Relaxed structures: CoPd

Films of CoPd were cut with (0001) or (10-11) faces. Each has the bulk's composition, and bare surfaces. Indices refer to the conventional cell of the ordered crystal (R-3m). On the cubic axes of the simpler crystal in which Co and Pd aren't told apart, (0001) is of the type {111} and (10-11) is of the type {533}. The in-plane lattice was held at the bulk's, and all atoms relaxed.

CoPd (R-3m), spin-polarized, relaxed in PBEsol:
{"group": "R-3m", "cell": {"a": 2.637, "c": 25.335}, "sites": [["Co", "6c", 0, 0, 0.37], ["Pd", "6c", 0, 0, 0.1203]]}

The (0001) surface of CoPd (R-3m), 8.4 Å film, spin-polarized, relaxed in PBEsol:
4
Lattice="2.6372 0 0 -1.3186 2.2838 0 0 0 19.0948" pbc="T T F"
Pd 0 1.523 6.513
Co 1.319 0.761 8.623
Co 0 0 10.472
Pd 0 1.523 12.582

The (10-11) surface of CoPd (R-3m), 9.1 Å film, spin-polarized, relaxed in PBEsol:
16
Lattice="2.6372 0 0 -1.3186 8.4794 0 0 0 21.5514" pbc="T T F"
Pd 0 2.693 6.507
Co 1.319 0.719 7.434
Pd 0 5.12 7.934
Co 1.319 7.269 7.954
Pd 1.319 2.819 8.831
Co 0 0.649 9.454
Co 0 7.184 9.96
Pd 1.319 5.016 10.363
Pd 0 2.643 11.188
Co 1.319 0.475 11.592
Co 1.319 7.01 12.098
Pd 0 4.841 12.72
Co 0 0.39 13.598
Pd 1.319 2.539 13.617
Co 0 6.94 14.117
Pd 1.319 4.967 15.044
